Trigonal Na4BiFe3O8 from first principles

The starting structure is that of Li4BiNi3O8 (R-3m), with Ni replaced by Fe, and Li replaced by Na.

Method
VASP relaxed the atoms and the lattice in PBE+U, with PBE PAW potentials (O, Na_pv, Fe_pv, Bi), a 520 eV cutoff, Gaussian smearing of 0.05 eV, U = 5.3 eV on Fe d and 4×4×4 k-points along the computed cell's own vectors. r2SCAN was run once at that geometry, with no U, from the same starting spins. The spins are collinear and spin–orbit coupling is left out, so no moment has an orbital part. An atom's moment is the part within a sphere round it, so the atoms' moments needn't add up to the cell's. In a test, such moments on V to Ni lay typically 0.2 to 0.4 μB from measured ordered moments. In a test, a search of spin orders like the one below ended with antiparallel spins for three in four known antiferromagnets, and with parallel ones for seven in eight ferromagnets.

Computing times, on virtual CPUs of a shared server
Method | k-points | Work | Runs | Total CPU time
PBE+U (VASP) | 4×4×4 | 1 cell of 16 atoms, relaxed | 5 | 51 min
r2SCAN (VASP) | 4×4×4 | 1 cell of 16 atoms, fixed geometry | 1 | 45 min
A total includes any relaxation, mostly from another method's geometry, and further runs for band edges, spin states, other properties or references, whose cells and meshes can differ.

The PBE+U formation energy is against the pure elements, each relaxed by the same method but with no U on Fe. It includes the fitted corrections of Wang et al. (2021) that the Materials Project uses: −0.687 eV for each O and −2.256 eV for each Fe. In a test on known compounds, such values lay typically 0.05 eV per atom from measured enthalpies, and over 0.18 in one case of ten. It doesn't show whether the crystal is stable against other compounds.

Structure
The crystal is trigonal (R-3m). Its 16-atom cell in POSCAR format:
Na4BiFe3O8
1.0
3.2061 1.851 5.4715
-3.2061 1.851 5.4715
0 -3.7021 5.4715
O Na Fe Bi
8 4 3 1
Direct
0.2503 0.7043 0.2503
0.2503 0.2503 0.7043
0.7043 0.2503 0.2503
0.7348 0.7348 0.7348
0.2652 0.2652 0.2652
0.2957 0.7497 0.7497
0.7497 0.7497 0.2957
0.7497 0.2957 0.7497
0 0.5 0
0 0 0.5
0.5 0 0
0.5 0.5 0.5
0 0.5 0.5
0.5 0.5 0
0.5 0 0.5
0 0 0

Spin moments in μB, in the same order of atoms:
PBE+U: 0.18 0.00 0.00 0.09 0.09 0.00 0.00 0.18 −0.01 0.01 0.01 0.00 4.26 4.26 −4.25 0.00
r2SCAN: 0.23 0.01 0.01 0.12 0.12 0.01 0.01 0.23 −0.01 0.01 0.01 0.00 4.08 4.08 −4.06 0.00

Results
Property | Method and value
Net spin moment of the 16-atom cell | PBE+U gives 5.00 μB, r2SCAN gives 5.00 μB
Formation energy | PBE+U gives −1.711 eV/atom
Volume | PBE+U gives 12.18 Å³ per atom

In PBE+U the state given has antiparallel spins that don't cancel, and a gap at the computed k-points. Its spins started with sizes of 5 μB on Fe. The crystal was first relaxed from a start with parallel spins, and one other pattern of signs was then tried at that geometry. That lay 6 meV per atom of Fe below the first state, so it was relaxed in its turn and is the one given. The first had parallel spins, with a net moment of 15.00 μB for this cell. So small a difference leaves the true order open. The relaxation kept the symmetry of the atoms and their starting spins. Any distortions of under 0.02 Å were then averaged out.